Crystal record: Rb2Sr8Si3S5 (Fmm2)

Rb2Sr8Si3S5 was derived from K2Sr8Si3S5 (Fmm2; itself made from KBa4Bi3O by substitution) by replacing K by Rb.

How was it computed?
We optimised the atoms and lattice with plane-wave r2SCAN in VASP, keeping the symmetry. For comparison we relaxed it with PBE (Quantum ESPRESSO) and the machine-learned potential MACE-MPA-0.

Computing times, on virtual CPUs of a shared server
Method | k-points | One run
r2SCAN (VASP) | 5×5×5 | not given
r2SCAN (GPAW) | 5×5×5 | 37 min on 8 CPUs
PBE (Quantum ESPRESSO) | 5×5×5 | not given
MACE-MPA-0 | n/a | under 1 s on 1 CPU
One run is the wall time to compute the 18-atom cell from scratch, at fixed geometry with those k-points, plus any analysis of its bands, orbitals and charges, which differs between methods.

A machine-learned potential finds that this structure, once disturbed, distorts and gains at least 93 meV per atom. The density of states is a broadened average over interpolated bands, and can be 20% or more from the value at the Fermi level itself. The orbitals' densities at the program's own Fermi level add up to more than the r2SCAN density of states. Two such values in three are over 10% too low, and some by half. The formation energy's elemental references include the S8 molecule. The k-mesh alone can make changes of about 3% in the density of states, so its trend here is hardly resolved.

Where are the atoms?
The crystal is orthorhombic (Fmm2). Its primitive cell in extended XYZ format, in Å:
18
Lattice="0 8.117 5.742 6.1007 0 5.742 6.1007 8.117 0" pbc="T T T"
Si 3.05 4.058 2.801
Si 9.151 12.175 8.543
Si 6.101 8.117 6.998
S 6.101 4.086 5.456
S 6.101 12.148 5.456
S 6.101 8.117 4.731
S 1.902 8.117 5.386
S 10.3 8.117 5.386
Rb 8.677 8.117 2.701
Rb 3.524 8.117 2.701
Sr 3.86 5.842 5.791
Sr 6.101 5.027 2.441
Sr 8.341 5.842 5.791
Sr 8.341 10.392 5.791
Sr 6.101 6.369 9.705
Sr 3.86 10.392 5.791
Sr 6.101 11.207 2.441
Sr 6.101 9.865 9.705

What does the calculation predict?
Property | r2SCAN | PBE | MACE-MPA-0
Formation energy (eV/atom) | −1.140 | −0.970 | −0.995
Volume per atom (Å³) | 31.59 | 32.00 | 30.64
Density of states within 0.4 eV of E_F (states/eV per atom) | 0.47 | 0.47 | n/a

It has no band gap in r2SCAN.

What is known of its stability?
At 0 K, MACE-MPA-0 finds a vibration that is very soft or unstable.